Monoclinic Bi3Sb5P6Se2 from first principles

This crystal was modelled from Bi4As3Se (Pm) by replacing As by P, then replacing 62.5% of the Bi by Sb in an ordered pattern.

PBEsol: plane-wave DFT (our DFT code), gave the structure
HSE06: hybrid DFT (our DFT code), relaxed for itself
PET-OMat-S: machine-learned potential, relaxed for itself

Computing times, on virtual CPUs of a shared AMD EPYC server
Method | k-points | One run
PBEsol (our DFT code) | 4×4×4 | 1.9 min on 1 CPU
OFR2 (VASP) | 4×4×4 | not given
r2SCAN (VASP) | 4×4×4 | not given
HSE06 (our DFT code) | 4×4×4 | 3.8 min on 6 CPUs
PET-OMat-S | n/a | under 1 s on 1 CPU
One run is the wall time to compute the 16-atom cell from scratch, at fixed geometry with those k-points, plus any analysis of its bands, orbitals and charges, which differs between methods.

The formation energy's elemental references include orthorhombic P. HSE06 tends to make a metal's bands too wide and its moments too large, so a GGA is often nearer to measurement. The density of states is a broadened average over interpolated bands, and can be 20% or more from the value at the Fermi level itself.

The crystal is monoclinic (Cm). Its primitive cell in fractional coordinates:
a, b, c = 7.683, 8.235, 8.133 Å; α, β, γ = 114.84°, 118.19°, 62.19°
P 0.7362 0.8017 0.2741
P 0.232 0.804 0.2681
P 0.235 0.3047 0.7748
P 0.7364 0.3015 0.7742
P 0.7426 0.7819 0.7546
P 0.2301 0.7819 0.7546
Se 0.7353 0.2777 0.2473
Se 0.2343 0.2777 0.2473
Sb 0.9955 0.9934 0.9844
Sb 0.497 0.9913 0.4855
Sb 0.9971 0.9913 0.4855
Sb 0.9836 0.505 0.9737
Sb 0.4851 0.505 0.9737
Bi 0.4922 0.0029 0.9872
Bi 0.9919 0.5259 0.5097
Bi 0.4937 0.5188 0.5062

Property | PBEsol | HSE06 | PET-OMat-S
Formation energy (eV/atom) | 0.021 | 0.083 | 0.042
Volume per atom (Å³) | 24.24 | 25.56 | 26.19
Bulk modulus (GPa) | n/a | n/a | 37
Density of states within 0.4 eV of E_F (states/eV per atom) | 0.35 | 0.23 | n/a

It has no band gap in PBEsol, and the states at the Fermi level are mainly Sb p and Bi p. It has none in HSE06 either. GAM in the program VASP has no result, as its relaxation didn't settle in 14 steps.

At 0 K, PET-OMat-S finds no imaginary vibration at the zone centre. In PBEsol it is unstable against its elements.